Relaxed structures from a DFT study of interstitial Li in Si2CN4 (Aea2)

They can include metastable forms and reference structures, such as a clean host or a free molecule. Learned potentials proposed many of the starting structures, and made any amorphous part.

A periodic cell (C12LiN48Si24, charge -3), relaxed in DD-RSH-CAM:
85
Lattice="10.9346 0 0 5.4673 -6.963 -7.2743 5.4673 6.963 -7.2743" pbc="T T T"
C 10.912 0.021 -14.311
C 17.135 -0.074 -13.762
C 18.32 -0.077 -12.61
N 18.745 -1.224 -12.11
N 18.671 1.062 -12.08
N 13.891 -1.151 -11.871
C 13.653 0.016 -11.896
N 13.395 1.182 -11.879
Li 17.677 -0.196 -10.461
Si 7.647 -4.163 -9.666
Si 13.087 -4.132 -9.693
Si 10.367 -2.789 -9.676
Si 11.442 2.889 -9.658
Si 8.702 4.092 -9.652
Si 14.203 4.162 -9.676
Si 15.839 -2.765 -9.649
Si 16.86 2.689 -9.601
C 10.899 0.045 -9.466
N 11.107 1.22 -9.478
N 10.679 -1.13 -9.418
N 16.163 -1.142 -9.409
N 16.491 1.093 -9.32
N 11.587 -3.769 -8.924
N 17.086 -3.754 -8.909
N 14.351 -3.29 -8.936
N 8.868 -3.194 -8.91
C 15.808 0.029 -8.932
N 7.492 3.129 -8.884
N 12.936 3.287 -8.94
N 10.234 3.828 -8.879
N 15.705 3.81 -8.919
C 14.558 0.096 -7.861
N 14.103 1.276 -7.592
N 14.133 -1.024 -7.359
Si 14.209 -2.662 -7.315
Si 13.285 2.67 -7.337
Si 11.514 -4.243 -7.22
Si 5.964 -4.112 -7.243
Si 8.743 -2.848 -7.231
Si 7.708 2.838 -7.211
Si 10.576 4.242 -7.178
Si 15.853 4.15 -7.247
N 11.356 -5.865 -6.954
N 5.639 -5.765 -7.017
N 8.434 -1.179 -7.01
C 8.235 0 -6.992
N 16.193 5.808 -7.02
N 8.039 1.177 -6.934
N 11.1 5.751 -6.803
N 7.478 -3.75 -6.482
N 12.961 -3.577 -6.493
N 10.219 -3.295 -6.48
N 15.685 -3.18 -6.483
N 11.7 3.003 -6.535
N 6.185 3.249 -6.482
N 8.963 3.798 -6.489
N 14.372 3.754 -6.5
Si 13.066 -4.231 -4.884
Si 14.019 4.261 -4.888
Si 7.634 -4.124 -4.812
Si 10.414 -2.891 -4.817
Si 4.862 -2.808 -4.821
Si 11.479 2.762 -4.843
Si 5.921 2.897 -4.822
Si 8.759 4.156 -4.826
N 10.752 -1.23 -4.667
N 5.148 -1.127 -4.588
C 10.937 -0.055 -4.623
C 5.349 0.053 -4.622
N 5.559 1.233 -4.61
N 11.107 1.124 -4.528
N 6.139 -3.701 -4.064
N 8.885 -3.206 -4.069
N 12.968 3.133 -4.056
N 7.457 3.257 -4.083
N 10.248 3.741 -4.063
N 4.687 3.888 -4.092
N 11.601 -3.814 -4.008
N 3.399 -3.305 -4.042
C 8.168 0.011 -2.28
N 7.89 1.164 -2.315
N 2.821 -1.217 -2.22
N 8.46 -1.143 -2.232
C 2.685 -0.032 -2.186
N 2.527 1.152 -2.121

A periodic cell (C12LiN48Si24, charge -4, net moment 1 μB), relaxed in DD-RSH-CAM:
85
Lattice="10.9346 0 0 5.4673 -6.963 -7.2743 5.4673 6.963 -7.2743" pbc="T T T"
C 21.244 0.053 -13.774
C 20 0.083 -12.657
N 19.54 1.254 -12.328
N 19.61 -1.065 -12.183
N 13.912 -1.158 -11.875
C 13.709 0.018 -11.906
N 13.492 1.19 -11.866
Si 13.128 -4.096 -9.695
Si 15.935 -2.877 -9.652
Si 10.384 -2.781 -9.699
Si 16.979 2.811 -9.706
Si 11.477 2.858 -9.705
Si 14.246 4.165 -9.701
Si 7.77 -4.299 -9.595
Si 8.73 4.286 -9.636
N 10.71 -1.124 -9.508
C 10.972 0.034 -9.547
C 16.444 -0.029 -9.476
N 11.259 1.189 -9.538
N 16.28 -1.211 -9.448
N 16.593 1.157 -9.448
N 11.66 -3.647 -8.967
N 12.995 3.244 -8.952
N 10.234 3.7 -8.953
N 17.108 -3.865 -8.893
N 14.391 -3.202 -8.937
N 8.888 -3.103 -8.926
N 7.523 3.188 -8.943
N 15.747 3.791 -8.942
N 10.583 -5.667 -7.464
Si 11.32 -4.249 -7.346
Si 8.715 -2.816 -7.252
Si 14.138 -2.842 -7.268
Si 7.685 2.865 -7.272
Si 13.104 2.859 -7.273
Si 10.382 4.339 -7.341
N 10.586 5.948 -7.302
Si 5.92 -4.266 -7.2
Si 15.856 4.233 -7.238
N 13.796 -1.171 -7.101
C 13.558 -0.002 -7.122
N 13.312 1.166 -7.118
N 8.328 -1.164 -6.981
C 8.159 0.015 -7.037
N 7.981 1.195 -7.043
N 16.12 5.861 -7.019
N 5.502 -5.833 -6.873
N 12.886 -3.786 -6.57
N 7.473 -3.766 -6.497
N 10.234 -3.129 -6.508
N 15.669 -3.14 -6.516
N 6.185 3.262 -6.512
N 11.635 3.333 -6.509
N 14.394 3.653 -6.517
N 8.927 3.753 -6.497
Si 13.287 -4.272 -4.931
Si 10.491 -2.845 -4.853
Si 6.014 2.868 -4.851
Si 8.784 4.151 -4.851
Si 14.238 4.254 -4.883
Si 7.684 -4.122 -4.845
Si 4.899 -2.791 -4.84
Si 11.54 2.88 -4.846
C 5.486 0.034 -4.658
C 11.029 0.003 -4.653
N 5.71 1.206 -4.671
N 11.189 1.187 -4.702
N 10.852 -1.182 -4.576
N 5.284 -1.138 -4.629
N 11.695 -3.867 -4.122
N 6.184 -3.704 -4.093
N 8.951 -3.197 -4.091
N 3.404 -3.123 -4.076
N 7.531 3.23 -4.096
N 10.266 3.746 -4.057
N 4.786 3.765 -4.078
N 13.023 3.241 -4.043
N 8.442 -1.139 -2.259
C 8.199 0.03 -2.248
N 7.97 1.199 -2.232
N 2.687 1.15 -1.857
N 2.918 -1.163 -1.825
C 3.455 0.061 -1.493
Li 1.294 -0.143 -0.957
C 4.618 0.116 -0.543

A periodic cell (C12LiN48Si24, charge -5), relaxed in DD-RSH-CAM:
85
Lattice="10.9346 0 0 5.4673 -6.963 -7.2743 5.4673 6.963 -7.2743" pbc="T T T"
C 10.849 0.001 -14.353
N 13.861 -1.192 -11.979
N 19.306 -1.201 -11.864
C 13.633 -0.029 -11.949
C 19.14 -0.013 -11.887
N 13.378 1.131 -11.867
N 18.989 1.177 -11.863
Si 13.261 -4.267 -9.755
Si 14.249 4.268 -9.753
Si 10.457 -2.857 -9.67
Si 15.916 -2.835 -9.663
Si 11.52 2.832 -9.696
Si 16.976 2.871 -9.687
Si 8.818 4.245 -9.657
Si 7.823 -4.241 -9.586
N 10.892 -1.202 -9.568
C 11.081 -0.026 -9.544
C 16.464 0.008 -9.478
N 11.297 1.147 -9.504
N 16.65 1.185 -9.528
N 16.265 -1.17 -9.398
N 11.7 -3.821 -8.96
N 17.158 -3.813 -8.927
N 14.386 -3.184 -8.933
N 8.91 -3.023 -8.893
N 7.544 3.238 -8.919
N 12.991 3.3 -8.913
N 10.262 3.645 -8.915
N 15.704 3.733 -8.913
N 10.639 -5.749 -7.301
Si 6.012 -4.166 -7.269
Si 11.293 -4.239 -7.305
Si 14.145 -2.88 -7.273
Si 15.828 4.142 -7.261
Si 10.369 4.206 -7.268
Si 8.636 -2.631 -7.172
Si 7.635 2.726 -7.222
Si 13.085 2.848 -7.248
N 10.492 5.858 -7.22
C 13.615 -0.023 -7.081
N 13.438 1.16 -7.11
N 16.032 5.812 -7.058
N 5.664 -5.808 -7.037
N 13.808 -1.204 -7.029
N 7.719 1.113 -6.887
N 7.966 -1.192 -6.707
N 7.515 -3.855 -6.521
N 12.909 -3.841 -6.525
N 15.666 -3.268 -6.533
N 10.22 -3.061 -6.507
N 6.156 3.324 -6.503
N 8.905 3.661 -6.488
N 14.343 3.728 -6.466
C 7.409 -0.054 -6.41
N 11.606 3.206 -6.442
C 6.154 -0.047 -5.3
Si 7.683 -4.17 -4.85
Si 5.032 -2.723 -4.909
N 5.528 -1.139 -4.921
Si 6.027 2.757 -4.88
Si 8.75 4.113 -4.851
Si 13.162 -4.101 -4.838
Si 10.39 -2.691 -4.811
N 5.731 1.1 -4.798
Si 14.163 4.069 -4.782
Si 11.38 2.673 -4.738
N 10.619 -1.114 -4.431
N 10.854 1.178 -4.355
N 6.181 -3.757 -4.092
N 11.666 -3.705 -4.079
N 8.928 -3.319 -4.082
N 3.481 -3.108 -4.107
N 7.482 3.263 -4.09
N 4.749 3.676 -4.057
N 10.264 3.864 -4.065
C 10.275 0.059 -4.004
N 12.974 3.082 -4.021
Li 4.279 0.086 -3.776
C 9.021 0.084 -2.907
N 8.515 1.235 -2.586
N 8.613 -1.062 -2.431
N 3.256 -1.056 -2.191
N 2.99 1.216 -2.004
C 3.515 0.087 -1.591
C 4.681 0.068 -0.402

A periodic cell (C12LiN48Si24, net moment 1 μB), relaxed in HSE06:
85
Lattice="10.9346 0 0 5.4673 -6.963 -7.2743 5.4673 6.963 -7.2743" pbc="T T T"
C 16.377 0.016 -14.375
C 10.969 -0.017 -14.29
C 19.129 -0.072 -12.183
C 13.707 0.011 -11.894
N 13.561 1.2 -11.885
N 13.861 -1.179 -11.847
N 18.889 1.09 -11.735
N 19.219 -1.232 -11.6
Si 7.669 -4.249 -9.722
Si 13.157 -4.11 -9.697
Si 10.397 -2.825 -9.726
Si 15.911 -2.837 -9.701
Si 11.491 2.808 -9.703
Si 16.914 2.794 -9.714
Si 8.718 4.059 -9.72
Si 14.213 4.178 -9.702
Li 7.887 -1.206 -9.64
N 16.518 -1.243 -9.461
C 10.926 -0.006 -9.474
C 16.44 -0.029 -9.481
N 10.596 -1.163 -9.439
N 11.232 1.15 -9.447
N 16.453 1.163 -9.438
N 17.094 -3.857 -8.956
N 11.639 -3.734 -8.954
N 8.861 -3.206 -8.989
N 14.378 -3.12 -8.955
N 10.232 3.723 -8.954
N 7.5 3.102 -8.944
N 12.985 3.225 -8.949
N 15.719 3.78 -8.948
Si 5.994 -4.17 -7.266
Si 11.471 -4.133 -7.285
Si 8.724 -2.843 -7.301
Si 14.197 -2.807 -7.26
N 8.268 -1.191 -7.304
Si 7.67 2.81 -7.258
Si 13.151 2.85 -7.274
Si 10.403 4.149 -7.292
Si 15.881 4.141 -7.268
N 11.048 -5.755 -7.073
C 8.179 -0.002 -7.104
N 10.748 5.79 -7.097
N 5.64 -5.789 -6.959
N 13.842 -1.168 -7.006
C 13.679 0.022 -7.045
N 13.519 1.211 -7.04
N 5.393 5.753 -7.028
N 8.071 1.177 -6.942
N 7.512 -3.776 -6.524
N 12.983 -3.8 -6.53
N 10.239 -3.156 -6.542
N 15.72 -3.18 -6.531
N 6.15 3.142 -6.522
N 11.63 3.201 -6.532
N 8.889 3.79 -6.527
N 14.359 3.823 -6.522
Si 13.143 -4.279 -4.853
Si 10.421 -2.826 -4.853
Si 11.467 2.806 -4.866
Si 7.686 -4.14 -4.848
Si 4.924 -2.849 -4.845
Si 6 2.793 -4.842
Si 8.741 4.151 -4.848
Si 14.175 4.183 -4.833
C 10.922 -0.007 -4.652
N 11.037 1.185 -4.653
N 5.271 -1.211 -4.575
N 10.799 -1.199 -4.605
C 5.467 -0.028 -4.599
N 5.669 1.155 -4.574
N 6.168 -3.796 -4.104
N 11.619 -3.815 -4.111
N 3.421 -3.258 -4.112
N 8.895 -3.155 -4.106
N 12.991 3.096 -4.114
N 7.518 3.187 -4.102
N 4.779 3.758 -4.11
N 10.257 3.78 -4.101
N 2.855 -1.274 -2.198
N 8.42 -1.142 -2.188
C 2.727 -0.085 -2.195
C 8.236 0.042 -2.184
N 2.601 1.11 -2.137
N 8.057 1.228 -2.136

A periodic cell (C12LiN48Si24, net moment 1 μB), relaxed in DD-RSH-CAM:
85
Lattice="10.9346 0 0 5.4673 -6.963 -7.2743 5.4673 6.963 -7.2743" pbc="T T T"
C 16.387 0.004 -14.376
C 10.956 -0.01 -14.317
C 19.14 -0.056 -12.183
N 13.885 -1.173 -11.871
C 13.696 0.004 -11.915
N 13.512 1.181 -11.914
N 18.888 1.098 -11.736
N 19.245 -1.217 -11.614
Si 7.668 -4.231 -9.71
Si 13.153 -4.126 -9.687
Si 10.405 -2.83 -9.712
Si 15.903 -2.838 -9.692
Li 7.912 -1.193 -9.67
Si 11.485 2.805 -9.691
Si 16.919 2.805 -9.699
Si 8.727 4.08 -9.705
Si 14.207 4.163 -9.691
N 10.62 -1.166 -9.461
N 16.464 -1.228 -9.485
C 10.93 -0.01 -9.495
C 16.44 -0.021 -9.496
N 11.217 1.144 -9.475
N 16.503 1.162 -9.45
N 8.87 -3.206 -8.972
N 17.106 -3.82 -8.937
N 11.644 -3.735 -8.933
N 14.384 -3.162 -8.936
N 7.492 3.151 -8.927
N 12.975 3.223 -8.93
N 10.229 3.712 -8.934
N 15.705 3.761 -8.929
Si 5.996 -4.164 -7.257
Si 11.476 -4.146 -7.269
Si 8.727 -2.84 -7.286
Si 14.197 -2.817 -7.251
N 8.31 -1.18 -7.294
Si 7.666 2.821 -7.252
Si 13.148 2.837 -7.26
Si 10.405 4.142 -7.276
Si 15.872 4.145 -7.256
N 11.089 -5.779 -7.081
C 8.179 0.002 -7.121
C 13.676 0.012 -7.065
N 13.491 1.19 -7.053
N 10.732 5.789 -7.097
N 5.669 -5.795 -7.003
N 13.865 -1.167 -7.041
N 8.03 1.172 -6.991
N 5.331 5.773 -7.046
N 7.504 -3.756 -6.507
N 12.976 -3.785 -6.507
N 10.231 -3.191 -6.524
N 15.71 -3.202 -6.512
N 6.16 3.18 -6.505
N 11.636 3.208 -6.51
N 8.9 3.764 -6.507
N 14.363 3.794 -6.501
Si 13.149 -4.267 -4.834
Si 7.681 -4.145 -4.838
Si 4.927 -2.843 -4.835
Si 10.418 -2.833 -4.844
Si 5.998 2.798 -4.836
Si 11.468 2.801 -4.849
Si 8.739 4.147 -4.836
Si 14.176 4.186 -4.82
C 10.919 -0.012 -4.666
N 11.08 1.168 -4.657
N 5.257 -1.196 -4.61
N 10.749 -1.191 -4.641
C 5.471 -0.023 -4.632
N 5.691 1.149 -4.615
N 6.177 -3.773 -4.083
N 11.632 -3.789 -4.088
N 3.432 -3.255 -4.09
N 8.906 -3.194 -4.085
N 12.977 3.13 -4.092
N 7.506 3.203 -4.082
N 4.769 3.738 -4.09
N 10.243 3.752 -4.082
N 2.909 -1.241 -2.205
N 8.424 -1.152 -2.214
C 2.741 -0.065 -2.208
C 8.223 0.023 -2.211
N 2.574 1.118 -2.164
N 8.026 1.2 -2.175

A periodic cell (C12LiN48Si24, charge -2, atomic moments summing to 0.5 μB), relaxed in r2SCAN:
85
Lattice="10.9346 0 0 5.4673 -6.963 -7.2743 5.4673 6.963 -7.2743" pbc="T T T"
C 10.911 0.031 -14.313
C 16.482 -0.012 -14.321
C 19.178 0.018 -12.253
N 13.834 -1.179 -11.891
C 13.645 0.012 -11.893
N 13.447 1.202 -11.85
N 18.88 1.172 -11.767
N 19.114 -1.151 -11.676
Li 17.701 -0.164 -10.415
Si 7.638 -4.135 -9.689
Si 13.091 -4.128 -9.7
Si 10.363 -2.768 -9.686
Si 15.832 -2.738 -9.669
Si 11.458 2.872 -9.691
Si 8.673 4.118 -9.668
Si 14.203 4.176 -9.696
Si 16.845 2.693 -9.627
N 10.703 -1.143 -9.363
N 16.145 -1.124 -9.394
C 10.929 0.041 -9.431
N 11.151 1.224 -9.441
N 16.452 1.121 -9.289
N 14.342 -3.264 -8.956
N 12.933 3.304 -8.952
N 11.584 -3.738 -8.946
N 17.072 -3.738 -8.941
N 8.864 -3.179 -8.931
C 15.773 0.047 -8.897
N 7.474 3.128 -8.924
N 10.207 3.782 -8.934
N 15.711 3.845 -8.947
C 14.522 0.115 -7.811
N 14.096 1.316 -7.511
Si 5.95 -4.101 -7.268
Si 11.485 -4.109 -7.264
Si 8.712 -2.83 -7.256
Si 14.201 -2.652 -7.326
N 14.041 -1.004 -7.311
Si 13.275 2.725 -7.331
Si 10.46 4.102 -7.259
Si 15.846 4.174 -7.267
Si 7.653 2.822 -7.25
N 11.164 -5.774 -7.02
N 5.57 -5.733 -7.032
N 8.345 -1.196 -6.992
C 8.179 0 -6.99
N 10.855 5.75 -7.026
N 5.342 5.794 -6.994
N 8.017 1.194 -6.925
N 7.482 -3.783 -6.514
N 12.965 -3.644 -6.509
N 10.217 -3.21 -6.504
N 15.684 -3.144 -6.504
N 11.673 3.076 -6.545
N 6.146 3.219 -6.507
N 8.915 3.774 -6.518
N 14.332 3.861 -6.507
Si 13.113 -4.17 -4.843
Si 7.633 -4.123 -4.835
Si 10.407 -2.854 -4.822
Si 4.882 -2.784 -4.838
Si 11.482 2.802 -4.849
Si 5.951 2.874 -4.837
Si 8.744 4.145 -4.843
Si 14.139 4.25 -4.837
N 10.8 -1.216 -4.612
C 10.947 -0.02 -4.603
C 5.394 0.05 -4.595
N 5.539 1.249 -4.568
N 5.257 -1.148 -4.548
N 11.08 1.179 -4.527
N 11.582 -3.842 -4.056
N 6.121 -3.743 -4.096
N 3.381 -3.164 -4.073
N 8.867 -3.167 -4.1
N 7.49 3.203 -4.104
N 12.992 3.155 -4.095
N 10.263 3.806 -4.102
N 4.754 3.871 -4.092
N 8.449 -1.139 -2.217
C 8.145 0.022 -2.23
N 7.83 1.181 -2.197
N 2.829 -1.208 -2.105
C 2.679 -0.01 -2.148
N 2.528 1.189 -2.124
